Relaxed structures: Ni3Ge

A uniaxial stress strained Ni3Ge along [1-100]. Positive strain is tensile. The atoms and the rest of the lattice relaxed, so that the only stress is the imposed one.

Ni3Ge (P63/mmc), relaxed in r2SCAN-L (VASP):
{"group": "P6_3/mmc", "cell": {"a": 5.058, "c": 4.065}, "sites": [["Ge", "2d", "1/3", "2/3", 0.75], ["Ni", "6h", 0.1661, 0.3321, 0.25]]}

Ni3Ge (P63/mmc), relaxed in LDA (CP2K):
{"group": "P6_3/mmc", "cell": {"a": 4.961, "c": 3.98}, "sites": [["Ge", "2d", "1/3", "2/3", 0.75], ["Ni", "6h", 0.1659, 0.3317, 0.25]]}

Ni3Ge (P63/mmc), -2.4% uniaxial strain along [1-100], relaxed in r2SCAN (our DFT code):
{"group": "Cmcm", "cell": {"a": 5.073, "b": 8.491, "c": 4.062}, "sites": [["Ge", "4c", 0, 0.3336, 0.25], ["Ni", "4c", 0, 0.1634, 0.75], ["Ni", "8g", 0.2499, 0.4153, 0.75]]}

Ni3Ge (P63/mmc), -2.4% uniaxial strain along [1-100], relaxed in PBEsol (our DFT code):
{"group": "Cmcm", "cell": {"a": 5.064, "b": 8.475, "c": 4.05}, "sites": [["Ge", "4c", 0, 0.3336, 0.25], ["Ni", "4c", 0, 0.1635, 0.75], ["Ni", "8g", 0.2499, 0.0845, 0.25]]}

Ni3Ge (P63/mmc), -2.4% uniaxial strain along [1-100], relaxed in r2SCAN+rVV10 (our DFT code):
{"group": "Cmcm", "cell": {"a": 5.057, "b": 8.463, "c": 4.047}, "sites": [["Ge", "4c", 0, 0.3336, 0.25], ["Ni", "4c", 0, 0.1633, 0.75], ["Ni", "8g", 0.25, 0.4153, 0.75]]}

Ni3Ge (P63/mmc), -1.2% uniaxial strain along [1-100], relaxed in r2SCAN (our DFT code):
{"group": "Cmcm", "cell": {"a": 5.046, "b": 8.595, "c": 4.052}, "sites": [["Ge", "4c", 0, 0.3334, 0.25], ["Ni", "4c", 0, 0.1648, 0.75], ["Ni", "8g", 0.2496, 0.0838, 0.25]]}

Ni3Ge (P63/mmc), -1.2% uniaxial strain along [1-100], relaxed in PBEsol (our DFT code):
{"group": "Cmcm", "cell": {"a": 5.037, "b": 8.579, "c": 4.04}, "sites": [["Ge", "4c", 0, 0.3334, 0.25], ["Ni", "4c", 0, 0.1648, 0.75], ["Ni", "8g", 0.2494, 0.0837, 0.25]]}

Ni3Ge (P63/mmc), -1.2% uniaxial strain along [1-100], relaxed in r2SCAN+rVV10 (our DFT code):
{"group": "Cmcm", "cell": {"a": 5.03, "b": 8.568, "c": 4.037}, "sites": [["Ge", "4c", 0, 0.3334, 0.25], ["Ni", "4c", 0, 0.1647, 0.75], ["Ni", "8g", 0.2495, 0.0838, 0.25]]}

Ni3Ge (P63/mmc), +1.2% uniaxial strain along [1-100], relaxed in r2SCAN (our DFT code):
{"group": "Cmcm", "cell": {"a": 5.002, "b": 8.804, "c": 4.027}, "sites": [["Ge", "4c", 0, 0.3334, 0.75], ["Ni", "4c", 0, 0.1675, 0.25], ["Ni", "8g", 0.2488, 0.0823, 0.75]]}

Ni3Ge (P63/mmc), +1.2% uniaxial strain along [1-100], relaxed in PBEsol (our DFT code):
{"group": "Cmcm", "cell": {"a": 4.993, "b": 8.787, "c": 4.016}, "sites": [["Ge", "4c", 0, 0.3334, 0.75], ["Ni", "4c", 0, 0.1673, 0.25], ["Ni", "8g", 0.2487, 0.0823, 0.75]]}

Ni3Ge (P63/mmc), +1.2% uniaxial strain along [1-100], relaxed in r2SCAN+rVV10 (our DFT code):
{"group": "Cmcm", "cell": {"a": 4.986, "b": 8.776, "c": 4.014}, "sites": [["Ge", "4c", 0, 0.3334, 0.75], ["Ni", "4c", 0, 0.1674, 0.25], ["Ni", "8g", 0.2487, 0.0823, 0.75]]}

Ni3Ge (P63/mmc), +2.4% uniaxial strain along [1-100], relaxed in r2SCAN (our DFT code):
{"group": "Cmcm", "cell": {"a": 4.985, "b": 8.908, "c": 4.014}, "sites": [["Ge", "4c", 0, 0.3337, 0.75], ["Ni", "4c", 0, 0.1689, 0.25], ["Ni", "8g", 0.2484, 0.0816, 0.75]]}

Ni3Ge (P63/mmc), +2.4% uniaxial strain along [1-100], relaxed in PBEsol (our DFT code):
{"group": "Cmcm", "cell": {"a": 4.976, "b": 8.892, "c": 4.002}, "sites": [["Ge", "4c", 0, 0.3336, 0.75], ["Ni", "4c", 0, 0.1685, 0.25], ["Ni", "8g", 0.2483, 0.0817, 0.75]]}

Ni3Ge (P63/mmc), +2.4% uniaxial strain along [1-100], relaxed in r2SCAN-L (VASP):
{"group": "Cmcm", "cell": {"a": 5.022, "b": 8.971, "c": 4.038}, "sites": [["Ge", "4c", 0, 0.3337, 0.75], ["Ni", "4c", 0, 0.1686, 0.25], ["Ni", "8g", 0.2484, 0.0817, 0.75]]}

Ni3Ge (P63/mmc), +2.4% uniaxial strain along [1-100], relaxed in r2SCAN+rVV10 (our DFT code):
{"group": "Cmcm", "cell": {"a": 4.968, "b": 8.88, "c": 4.0}, "sites": [["Ge", "4c", 0, 0.3336, 0.75], ["Ni", "4c", 0, 0.1688, 0.25], ["Ni", "8g", 0.2483, 0.0816, 0.75]]}

Ni3Ge (P63/mmc), +2.4% uniaxial strain along [1-100], relaxed in HSE06 (our DFT code):
{"group": "Cmcm", "cell": {"a": 4.978, "b": 8.894, "c": 4.011}, "sites": [["Ge", "4c", 0, 0.3339, 0.75], ["Ni", "4c", 0, 0.1702, 0.25], ["Ni", "8g", 0.2495, 0.0819, 0.75]]}

Ni3Ge (P63/mmc), +2.4% uniaxial strain along [1-100], relaxed in LDA (CP2K):
{"group": "Cmcm", "cell": {"a": 4.923, "b": 8.799, "c": 3.953}, "sites": [["Ge", "4c", 0, 0.3338, 0.75], ["Ni", "4c", 0, 0.1683, 0.25], ["Ni", "8g", 0.248, 0.0817, 0.75]]}

Ni3Ge (P63/mmc), +2.4% uniaxial strain along [1-100], other dimensions held, relaxed in r2SCAN (our DFT code):
{"group": "Cmcm", "cell": {"a": 5.023, "b": 8.908, "c": 4.04}, "sites": [["Ge", "4c", 0, 0.3336, 0.75], ["Ni", "4c", 0, 0.1682, 0.25], ["Ni", "8g", 0.2486, 0.082, 0.75]]}

Ni3Ge (P63/mmc), +2.4% uniaxial strain along [1-100], other dimensions held, relaxed in PBEsol (our DFT code):
{"group": "Cmcm", "cell": {"a": 5.013, "b": 8.892, "c": 4.029}, "sites": [["Ge", "4c", 0, 0.3335, 0.75], ["Ni", "4c", 0, 0.1679, 0.25], ["Ni", "8g", 0.2485, 0.082, 0.75]]}

Ni3Ge (P63/mmc), +2.4% uniaxial strain along [1-100], other dimensions held, relaxed in r2SCAN+rVV10 (our DFT code):
{"group": "Cmcm", "cell": {"a": 5.007, "b": 8.88, "c": 4.026}, "sites": [["Ge", "4c", 0, 0.3336, 0.75], ["Ni", "4c", 0, 0.1681, 0.25], ["Ni", "8g", 0.2485, 0.082, 0.75]]}
